Relaxed structures: Y3BiO7

In Y3BiO7, a fraction x of the Y atoms was replaced by In. Every composition used one cell of 22 atoms with 6 of these sites, and the atoms and the lattice relaxed.

Y2InBiO7 (Ama2), relaxed in PBEsol:
{"group": "Ama2", "cell": {"a": 7.615, "b": 10.512, "c": 7.351}, "sites": [["Bi", "4a", 0, 0, 0.5018], ["In", "4b", 0.25, 0.2586, 0.2386], ["O", "4b", 0.25, 0.1376, 0.007], ["O", "4b", 0.25, 0.365, 0.4861], ["O", "4b", 0.25, 0.4144, 0.0036], ["O", "8c", 0.0288, 0.1281, 0.288], ["O", "8c", 0.0332, 0.1262, 0.7146], ["Y", "4a", 0, 0, 0.9907], ["Y", "4b", 0.25, 0.2655, 0.7671]]}

Y3In3Bi2O14 (C2), relaxed in PBEsol:
{"group": "C2", "cell": {"a": 10.486, "b": 7.405, "c": 7.551, "beta": 90.96}, "sites": [["Bi", "2a", 0, 0.5006, 0], ["Bi", "2b", 0, 0.5046, 0.5], ["In", "2b", 0, 0.9746, 0.5], ["In", "4c", 0.2421, 0.7379, 0.7438], ["O", "4c", 0.0873, 0.5051, 0.7527], ["O", "4c", 0.1252, 0.7141, 0.0384], ["O", "4c", 0.1272, 0.7149, 0.47], ["O", "4c", 0.1295, 0.2871, 0.0289], ["O", "4c", 0.131, 0.3013, 0.4689], ["O", "4c", 0.1316, 0.9848, 0.7433], ["O", "4c", 0.1362, 0.0058, 0.259], ["Y", "2a", 0, 0.9854, 0], ["Y", "4c", 0.2317, 0.2664, 0.7467]]}

YIn5Bi2O14 (C2/m), relaxed in PBEsol:
{"group": "C2/m", "cell": {"a": 10.391, "b": 7.26, "c": 7.549, "beta": 91.18}, "sites": [["Bi", "2b", 0, 0.5, 0], ["Bi", "2d", 0, 0.5, 0.5], ["In", "2c", 0, 0, 0.5], ["In", "8j", 0.2386, 0.2626, 0.7433], ["O", "4i", 0.0886, 0.5, 0.7529], ["O", "4i", 0.1347, 0, 0.7433], ["O", "4i", 0.139, 0, 0.2578], ["O", "8j", 0.1277, 0.2825, 0.0362], ["O", "8j", 0.1282, 0.2851, 0.4725], ["Y", "2a", 0, 0, 0]]}

In3BiO7 (Cmcm), unstable to distortion according to a learned potential, relaxed in r2SCAN:
{"group": "Cmcm", "cell": {"a": 7.297, "b": 10.353, "c": 7.429}, "sites": [["Bi", "4b", 0, 0.5, 0], ["In", "4a", 0, 0, 0], ["In", "8g", 0.2365, 0.2619, 0.75], ["O", "4c", 0, 0.1332, 0.25], ["O", "4c", 0, 0.1361, 0.75], ["O", "4c", 0, 0.4109, 0.75], ["O", "16h", 0.2132, 0.3714, 0.0307]]}
